LaAu4Ag (F-43m)

This crystal was built from LaPt4Ag (F-43m) by replacing Pt by Au.

Method
The geometry is from r2SCAN (our DFT code, 500 eV cutoff) under symmetry constraints. Values from the hybrid HSE06 (our DFT code), PBEsol (our DFT code) and the machine-learned potential PET-OMat-S follow a separate relaxation.

Computing times, on virtual CPUs of a shared AMD EPYC server
Method | k-points | One run
r2SCAN (our DFT code) | 8×8×8 | 42 s on 1 CPU
r2SCAN (GPAW) | 8×8×8 | not given
PBEsol (our DFT code) | 8×8×8 | 26 s on 1 CPU
SCAN (GPAW) | 8×8×8 | not given
OFR2 (VASP) | 8×8×8 | not given
HSE06 (our DFT code) | 7×7×7 | 39 s on 6 CPUs
PET-OMat-S | n/a | under 1 s on 1 CPU
One run is the wall time to compute the 6-atom cell from scratch, at fixed geometry with those k-points, plus any analysis of its bands, orbitals and charges, which differs between methods.

HSE06 tends to make a metal's bands too wide and its moments too large, so a GGA is often nearer to measurement. The density of states is a broadened average over interpolated bands, and can be 20% or more from the value at the Fermi level itself.

Properties
Property | Method and value
Formation energy (eV/atom) | r2SCAN gives −0.501, HSE06 gives −0.488, PBEsol gives −0.467, PET-OMat-S gives −0.482
Volume per atom (Å³) | r2SCAN gives 20.49, HSE06 gives 20.56, PBEsol gives 19.81, PET-OMat-S gives 20.81
Bulk modulus (GPa) | r2SCAN gives 115, HSE06 gives 109, PBEsol gives 127, PET-OMat-S gives 100
Density of states at E_F (states/eV per atom) | r2SCAN gives 0.54, HSE06 gives 0.47, PBEsol gives 0.51
Shear modulus (GPa) | r2SCAN gives 19, PBEsol gives 32, PET-OMat-S gives 19
Debye temperature from elasticity (K) | r2SCAN gives 143, PBEsol gives 186, PET-OMat-S gives 145
Highest phonon at Γ (cm⁻¹) | HSE06 gives 201, PBEsol gives 215, PET-OMat-S gives 198

It has no band gap in r2SCAN. It has none in HSE06 either.

Stability
At 0 K, PBEsol finds no imaginary vibration at the zone centre.

Structure
The crystal is cubic (F-43m). Its primitive cell in fractional coordinates:
a, b, c = 5.582, 5.582, 5.582 Å; α, β, γ = 60°, 60°, 60°
Ag 0.75 0.75 0.75
La 0 0 0
Au 0.3759 0.8724 0.3759
Au 0.3759 0.3759 0.8724
Au 0.3759 0.3759 0.3759
Au 0.8724 0.3759 0.3759